Relaxed structures: V2MnRu3

In V2MnRu3, every V atom was replaced by Ti, Nb, Ta or W. Each began in the structure of V2MnRu3, and the atoms and the lattice relaxed within its symmetry.

V2MnRu3 (P4/mmm), spin-polarized, not the ground state, relaxed in WC (GPAW):
{"group": "P4/mmm", "cell": {"a": 2.997, "c": 8.858}, "sites": [["Mn", "1a", 0, 0, 0], ["Ru", "1d", 0.5, 0.5, 0.5], ["Ru", "2h", 0.5, 0.5, 0.1718], ["V", "2g", 0, 0, 0.3277]]}

Ti2MnRu3 (P4/mmm), spin-polarized, relaxed in WC (GPAW):
{"group": "P4/mmm", "cell": {"a": 3.045, "c": 8.954}, "sites": [["Mn", "1a", 0, 0, 0], ["Ru", "1d", 0.5, 0.5, 0.5], ["Ru", "2h", 0.5, 0.5, 0.1623], ["Ti", "2g", 0, 0, 0.3286]]}

Nb2MnRu3 (P4/mmm), spin-polarized, not the ground state, relaxed in WC (GPAW):
{"group": "P4/mmm", "cell": {"a": 3.139, "c": 9.043}, "sites": [["Mn", "1a", 0, 0, 0], ["Nb", "2g", 0, 0, 0.3209], ["Ru", "1d", 0.5, 0.5, 0.5], ["Ru", "2h", 0.5, 0.5, 0.1613]]}

Ta2MnRu3 (P4/mmm), spin-polarized, relaxed in WC (GPAW):
{"group": "P4/mmm", "cell": {"a": 3.144, "c": 9.055}, "sites": [["Mn", "1a", 0, 0, 0], ["Ru", "1d", 0.5, 0.5, 0.5], ["Ru", "2h", 0.5, 0.5, 0.1622], ["Ta", "2g", 0, 0, 0.3206]]}

W2MnRu3 (P4/mmm), spin-polarized, not the ground state, relaxed in WC (GPAW):
{"group": "P4/mmm", "cell": {"a": 2.72, "c": 11.186}, "sites": [["Mn", "1a", 0, 0, 0], ["Ru", "1d", 0.5, 0.5, 0.5], ["Ru", "2h", 0.5, 0.5, 0.147], ["W", "2g", 0, 0, 0.3273]]}

Ti2MnRu3 (P4/mmm), held on the lattice of V2MnRu3, spin-polarized, relaxed in PBEsol (VASP):
{"group": "P4/mmm", "cell": {"a": 2.988, "c": 8.838}, "sites": [["Mn", "1a", 0, 0, 0], ["Ru", "1d", 0.5, 0.5, 0.5], ["Ru", "2h", 0.5, 0.5, 0.1618], ["Ti", "2g", 0, 0, 0.3287]]}

Ti2MnRu3 (P4/mmm), held on the lattice of V2MnRu3, spin-polarized, relaxed in WC (GPAW):
{"group": "P4/mmm", "cell": {"a": 2.997, "c": 8.859}, "sites": [["Mn", "1a", 0, 0, 0], ["Ru", "1d", 0.5, 0.5, 0.5], ["Ru", "2h", 0.5, 0.5, 0.1616], ["Ti", "2g", 0, 0, 0.3287]]}
